Cs2Mn6O7 (P42/mnm)

The starting structure is that of K2Zn6O7 (P42nm), with Zn replaced by Mn, and K replaced by Cs.

Method
VASP relaxed the atoms and the lattice in PBE+U, with PBE PAW potentials (O, Mn_pv, Cs_sv), a 520 eV cutoff, Gaussian smearing of 0.05 eV, U = 3.9 eV on Mn d and 2×2×6 k-points along the computed cell's own vectors. r2SCAN was run once at that geometry, with no U, from the same starting spins. The spins are collinear and spin–orbit coupling is left out, so no moment has an orbital part. An atom's moment is the part within a sphere round it, so the atoms' moments needn't add up to the cell's. In a test, such moments on V to Ni lay typically 0.2 to 0.4 μB from measured ordered moments. In a test, a search of spin orders like the one below ended with antiparallel spins for three in four known antiferromagnets, and with parallel ones for seven in eight ferromagnets.

Computing times, on virtual CPUs of a shared server
Method | k-points | Work | Runs | Total CPU time
PBE+U (VASP) | 2×2×6 | 1 cell of 30 atoms, relaxed | 7 | 5.3 h
r2SCAN (VASP) | 2×2×6 | 1 cell of 30 atoms, fixed geometry | 1 | 88 min
A total includes any relaxation, mostly from another method's geometry, and further runs for band edges, spin states, other properties or references, whose cells and meshes can differ.

The PBE+U formation energy is against the pure elements, each relaxed by the same method but with no U on Mn. It includes the fitted corrections of Wang et al. (2021) that the Materials Project uses: −0.687 eV for each O and −1.668 eV for each Mn. In a test on known compounds, such values lay typically 0.05 eV per atom from measured enthalpies, and over 0.18 in one case of ten. It doesn't show whether the crystal is stable against other compounds.

Structure
The crystal is tetragonal (P42/mnm). Its 30-atom cell in extended XYZ format, in Å:
30
Lattice="11.2892 0 0 0 11.2892 0 0 0 3.7354" pbc="T T T"
O 0.119 3.593 1.871
O 2.052 5.764 0.003
O 3.593 0.119 1.871
O 9.237 5.526 0.003
O 7.791 3.498 1.871
O 5.645 5.645 0.003
O 2.147 2.147 0.003
O 3.498 7.791 1.871
O 9.142 9.142 0.003
O 11.17 7.697 1.871
O 5.526 9.237 0.003
O 0 0 1.871
O 7.697 11.17 1.871
O 5.764 2.052 0.003
Mn 6.653 1.673 1.871
Mn 1.008 3.972 0.003
Mn 9.858 9.858 1.871
Mn 1.673 6.653 1.871
Mn 7.076 4.213 0.003
Mn 10.281 7.317 0.003
Mn 1.431 1.431 1.871
Mn 3.972 1.008 0.003
Mn 4.213 7.076 0.003
Mn 4.637 9.617 1.871
Mn 7.317 10.281 0.003
Mn 9.617 4.637 1.871
Cs 4.052 4.052 1.871
Cs 9.696 1.593 0.003
Cs 7.237 7.237 1.871
Cs 1.593 9.696 0.003

Spin moments in μB, in the same order of atoms:
PBE+U: 0.00 0.00 0.00 0.00 0.01 −0.06 −0.01 0.01 −0.01 0.00 0.00 0.06 0.00 0.00 4.54 −4.54 4.57 4.54 −4.57 −4.54 4.57 −4.54 −4.57 4.54 −4.54 4.54 0.00 0.00 0.00 0.00
r2SCAN: −0.01 0.01 −0.01 0.01 0.01 −0.12 −0.01 0.01 −0.01 −0.01 0.01 0.12 −0.01 0.01 4.42 −4.42 4.47 4.42 −4.47 −4.42 4.47 −4.42 −4.47 4.42 −4.42 4.42 0.00 0.00 0.00 0.00

Results
Property | Method and value
Net spin moment of the 30-atom cell | PBE+U gives 0.00 μB, r2SCAN gives 0.00 μB
Formation energy | PBE+U gives −1.823 eV/atom
Volume | PBE+U gives 15.87 Å³ per atom

In PBE+U the state given has antiparallel spins that cancel, and a gap at the computed k-points. Its spins started with sizes of 5 μB on Mn. The crystal was first relaxed from a start with parallel spins, and two other patterns of signs were then tried at that geometry. The lower lay 62 meV per atom of Mn below the first state, so it was relaxed in its turn and is the one given. The first had parallel spins, with a net moment of 60.00 μB for this cell. An order that wasn't tried may lie lower. The relaxation kept the symmetry of the atoms and their starting spins. Any distortions of under 0.02 Å were then averaged out. The crystal started in the space group P42nm and ended in P42/mnm. That change may belong to this one state at 0 K, and need not be seen in a sample.